V6GaIr (F4132)

This crystal was derived from V3Ir (Pm-3n) by making a 2 + 2 superlattice of Ir and Ga (111) planes.

Quantum ESPRESSO relaxed the cell in PBEsol, with GBRV 1.5 ultrasoft PBEsol pseudopotentials, cutoffs of 50 Ry for the orbitals and 400 Ry for the density, and Gaussian smearing of 0.1 eV. A copy was also relaxed with the machine-learned potential MACE-MPA-0 and r2SCAN (VASP).

Computing times, on virtual CPUs of a shared Intel Xeon server
Method | k-points | One run
PBEsol (Quantum ESPRESSO) | 6×6×6 | 3.6 min on 8 CPUs
r2SCAN (VASP) | 6×6×6 | not given
OFR2 (VASP) | 6×6×6 | not given
MACE-MPA-0 | n/a | under 1 s on 1 CPU
PBEsol+DMFT (w2dynamics) | 8×8×8 | not given
One run is the wall time to compute the 16-atom cell from scratch, at fixed geometry with those k-points, plus any analysis of its bands, orbitals and charges, which differs between methods. DMFT's k-points and times are for primitive cells, which can have fewer atoms, and one run covers its bands and all the iterations of its loop.

The density of states is a broadened average over interpolated bands, and can be 20% or more from the value at the Fermi level itself.

Formation energy (eV/atom): PBEsol gives −0.365, MACE-MPA-0 gives −0.356, r2SCAN gives −0.406
Volume per atom (Å³): PBEsol gives 13.15, MACE-MPA-0 gives 13.47, r2SCAN gives 13.44
Bulk modulus (GPa): MACE-MPA-0 gives 147
Density of states within 0.4 eV of E_F (states/eV per atom): PBEsol gives 1.04, r2SCAN gives 0.98

It has no band gap in PBEsol, and the states at the Fermi level are mainly V d. Dynamical mean-field theory (PBEsol+DMFT in w2dynamics; U = 4.9 eV and J = 0.64 eV on V d) describes the paramagnet at 600 K. Such results depend on U and J. The paramagnet is a Fermi liquid. It has a mass enhancement of 1.3 and no large unscreened d moment.

At 0 K, MACE-MPA-0 finds no imaginary vibration at the zone centre.

The crystal is cubic (F4132). Its primitive cell in POSCAR format:
V6GaIr
1.0
0 -3.8543 -5.4509
3.338 -1.9272 5.4509
-3.338 -1.9272 5.4509
V Ga Ir
12 2 2
Direct
0.625 0.1243 0.875
0.125 0.6257 0.375
0.8757 0.375 0.6257
0.3743 0.875 0.1243
0.625 0.6257 0.1243
0.125 0.1243 0.6257
0.8757 0.875 0.375
0.3743 0.375 0.875
0.3743 0.1243 0.375
0.8757 0.6257 0.875
0.125 0.375 0.1243
0.625 0.875 0.6257
0 0 0
0.25 0.75 0.75
0.5 0.5 0.5
0.75 0.25 0.25